Relaxed structures: Fe2CoPd

In Fe2CoPd, every Co atom was replaced by Mn or Ru. Each began in the structure of Fe2CoPd, and the atoms and the lattice relaxed within its symmetry.

Fe2CoPd (Pmmm), spin-polarized, unstable to distortion according to a learned potential, relaxed in PBEsol (GPAW):
{"group": "Pmmm", "cell": {"a": 2.675, "b": 3.405, "c": 5.352}, "sites": [["Co", "1c", 0, 0, 0.5], ["Fe", "2t", 0.5, 0.5, 0.2706], ["Pd", "1a", 0, 0, 0]]}

Fe2CoPd (Pmmm), spin-polarized, unstable to distortion according to a learned potential, relaxed in PBE (VASP):
{"group": "Pmmm", "cell": {"a": 2.74, "b": 3.37, "c": 5.507}, "sites": [["Co", "1c", 0, 0, 0.5], ["Fe", "2t", 0.5, 0.5, 0.2732], ["Pd", "1a", 0, 0, 0]]}

Fe2RuPd (Pmmm), spin-polarized, relaxed in PBE (VASP):
{"group": "Pmmm", "cell": {"a": 2.668, "b": 3.669, "c": 5.392}, "sites": [["Fe", "2t", 0.5, 0.5, 0.2652], ["Pd", "1a", 0, 0, 0], ["Ru", "1c", 0, 0, 0.5]]}

Fe2RuPd (Pmmm), held on the lattice of Fe2CoPd, spin-polarized, relaxed in PBEsol (GPAW):
{"group": "Pmmm", "cell": {"a": 2.675, "b": 3.406, "c": 5.351}, "sites": [["Fe", "2t", 0.5, 0.5, 0.266], ["Pd", "1a", 0, 0, 0], ["Ru", "1c", 0, 0, 0.5]]}

Fe2RuPd (Pmmm), held on the lattice of Fe2CoPd, spin-polarized, relaxed in PBE (VASP):
{"group": "Pmmm", "cell": {"a": 2.74, "b": 3.371, "c": 5.505}, "sites": [["Fe", "2t", 0.5, 0.5, 0.2641], ["Pd", "1a", 0, 0, 0], ["Ru", "1c", 0, 0, 0.5]]}
